Relaxed structures: Ti3Co2NiSi3

In Ti3Co2NiSi3, one Ti atom in 12 (15-fold site) was replaced by Mg or Hf. All runs used one cell of 36 atoms, in which the atoms and the lattice relaxed.

Mg substituting for Ti (15-fold site) in Ti3Co2NiSi3 (Amm2), 1 in 12, relaxed in PBE:
{"group": "Amm2", "cell": {"a": 10.454, "b": 7.435, "c": 12.148}, "sites": [["Co", "8f", 0.1233, 0.2464, 0.189], ["Co", "8f", 0.3789, 0.2493, 0.9378], ["Mg", "2a", 0, 0, 0.5294], ["Ni", "4d", 0, 0.2435, 0.8705], ["Ni", "4e", 0.5, 0.25, 0.6213], ["Si", "2a", 0, 0, 0.2513], ["Si", "2a", 0, 0, 0.7437], ["Si", "2b", 0.5, 0, 0.501], ["Si", "2b", 0.5, 0, 0.9996], ["Si", "8f", 0.1693, 0.2461, 0.9999], ["Si", "8f", 0.334, 0.2495, 0.7506], ["Ti", "2a", 0, 0, 0.0389], ["Ti", "2b", 0.5, 0, 0.2885], ["Ti", "2b", 0.5, 0, 0.7876], ["Ti", "4c", 0.2153, 0, 0.857], ["Ti", "4c", 0.2189, 0, 0.3583], ["Ti", "4c", 0.28, 0, 0.6093], ["Ti", "4c", 0.2847, 0, 0.1093]]}

Hf substituting for Ti (15-fold site) in Ti3Co2NiSi3 (Amm2), 1 in 12, relaxed in PBE:
{"group": "Amm2", "cell": {"a": 10.505, "b": 7.427, "c": 12.166}, "sites": [["Co", "8f", 0.1225, 0.2491, 0.1889], ["Co", "8f", 0.3788, 0.2493, 0.9371], ["Hf", "2a", 0, 0, 0.5381], ["Ni", "4d", 0, 0.2481, 0.8722], ["Ni", "4e", 0.5, 0.2496, 0.6204], ["Si", "2a", 0, 0, 0.2519], ["Si", "2a", 0, 0, 0.7547], ["Si", "2b", 0.5, 0, 0.4974], ["Si", "2b", 0.5, 0, 0.9985], ["Si", "8f", 0.1713, 0.2455, 0.0002], ["Si", "8f", 0.3335, 0.2497, 0.7497], ["Ti", "2a", 0, 0, 0.0388], ["Ti", "2b", 0.5, 0, 0.2862], ["Ti", "2b", 0.5, 0, 0.7867], ["Ti", "4c", 0.2182, 0, 0.8563], ["Ti", "4c", 0.219, 0, 0.358], ["Ti", "4c", 0.2858, 0, 0.1087], ["Ti", "4c", 0.2863, 0, 0.6067]]}
